Relaxed structures: Si3N4

The amount of C in Si3N4 was varied, by putting it in place of one N atom in cells of 28 and 14 atoms. In each cell the atoms and the lattice relaxed.

C substituting for N in Si3N4 (I-43d), 6.25% C, spin-polarized, relaxed in PBE (GPAW):
{"group": "R3", "cell": {"a": 9.287, "c": 11.203}, "sites": [["C", "3a", 0, 0, 0.7209], ["N", "3a", 0, 0, 0.217], ["N", "3a", 0, 0, 0.4748], ["N", "3a", 0, 0, 0.9626], ["N", "9b", 0.0159, 0.4757, 0.511], ["N", "9b", 0.0174, 0.5396, 0.2598], ["N", "9b", 0.0215, 0.5429, 0.7604], ["N", "9b", 0.0259, 0.4807, 0.0109], ["Si", "9b", 0.0406, 0.8321, 0.4593], ["Si", "9b", 0.0412, 0.2143, 0.7087], ["Si", "9b", 0.0426, 0.2068, 0.2083], ["Si", "9b", 0.043, 0.8332, 0.9564]]}
